Relaxed structures: Y4HfTi3O14

In Y4HfTi3O14, every Ti atom was replaced by Si, Ge or Zr. Each began in the structure of Y4HfTi3O14, and the atoms and the lattice relaxed within its symmetry.

Y4HfTi3O14 (R-3m), relaxed in r2SCAN (VASP):
{"group": "R-3m", "cell": {"a": 7.202, "c": 17.663}, "sites": [["Hf", "3a", 0, 0, 0], ["O", "6c", 0, 0, 0.3761], ["O", "18h", 0.0447, 0.5224, 0.6103], ["O", "18h", 0.0619, 0.5309, 0.8561], ["Ti", "9d", 0, 0.5, 0.5], ["Y", "3b", 0, 0, 0.5], ["Y", "9e", 0, 0.5, 0]]}

Y4HfSi3O14 (R-3m), relaxed in PBEsol (GPAW):
{"group": "R-3m", "cell": {"a": 6.919, "c": 17.131}, "sites": [["Hf", "3a", 0, 0, 0], ["O", "6c", 0, 0, 0.3761], ["O", "18h", 0.0399, 0.5199, 0.6045], ["O", "18h", 0.0716, 0.5358, 0.85], ["Si", "9d", 0, 0.5, 0.5], ["Y", "3b", 0, 0, 0.5], ["Y", "9e", 0, 0.5, 0]]}

Y4HfGe3O14 (R-3m), relaxed in PBEsol (GPAW):
{"group": "R-3m", "cell": {"a": 7.083, "c": 17.473}, "sites": [["Ge", "9d", 0, 0.5, 0.5], ["Hf", "3a", 0, 0, 0], ["O", "6c", 0, 0, 0.3759], ["O", "18h", 0.0412, 0.5206, 0.6084], ["O", "18h", 0.0615, 0.5308, 0.8542], ["Y", "3b", 0, 0, 0.5], ["Y", "9e", 0, 0.5, 0]]}

Y4HfZr3O14 (R-3m), relaxed in r2SCAN (VASP):
{"group": "R-3m", "cell": {"a": 7.408, "c": 18.174}, "sites": [["Hf", "3a", 0, 0, 0], ["O", "6c", 0, 0, 0.3746], ["O", "18h", 0.0461, 0.523, 0.8642], ["O", "18h", 0.0506, 0.5253, 0.613], ["Y", "3b", 0, 0, 0.5], ["Y", "9e", 0, 0.5, 0], ["Zr", "9d", 0, 0.5, 0.5]]}

Y4HfZr3O14 (R-3m), relaxed in PBEsol (GPAW):
{"group": "R-3m", "cell": {"a": 7.357, "c": 18.048}, "sites": [["Hf", "3a", 0, 0, 0], ["O", "6c", 0, 0, 0.3749], ["O", "18h", 0.0452, 0.5226, 0.8639], ["O", "18h", 0.0461, 0.5231, 0.6135], ["Y", "3b", 0, 0, 0.5], ["Y", "9e", 0, 0.5, 0], ["Zr", "9d", 0, 0.5, 0.5]]}

Y4HfZr3O14 (R-3m), held on the lattice of Y4HfTi3O14, relaxed in r2SCAN (VASP):
{"group": "R-3m", "cell": {"a": 7.202, "c": 17.664}, "sites": [["Hf", "3a", 0, 0, 0], ["O", "6c", 0, 0, 0.3747], ["O", "18h", 0.0416, 0.5208, 0.8652], ["O", "18h", 0.0456, 0.5228, 0.6142], ["Y", "3b", 0, 0, 0.5], ["Y", "9e", 0, 0.5, 0], ["Zr", "9d", 0, 0.5, 0.5]]}

Y4HfZr3O14 (R-3m), held on the lattice of Y4HfTi3O14, relaxed in PBEsol (GPAW):
{"group": "R-3m", "cell": {"a": 7.167, "c": 17.579}, "sites": [["Hf", "3a", 0, 0, 0], ["O", "6c", 0, 0, 0.375], ["O", "18h", 0.0409, 0.5205, 0.8649], ["O", "18h", 0.0414, 0.5207, 0.6146], ["Y", "3b", 0, 0, 0.5], ["Y", "9e", 0, 0.5, 0], ["Zr", "9d", 0, 0.5, 0.5]]}
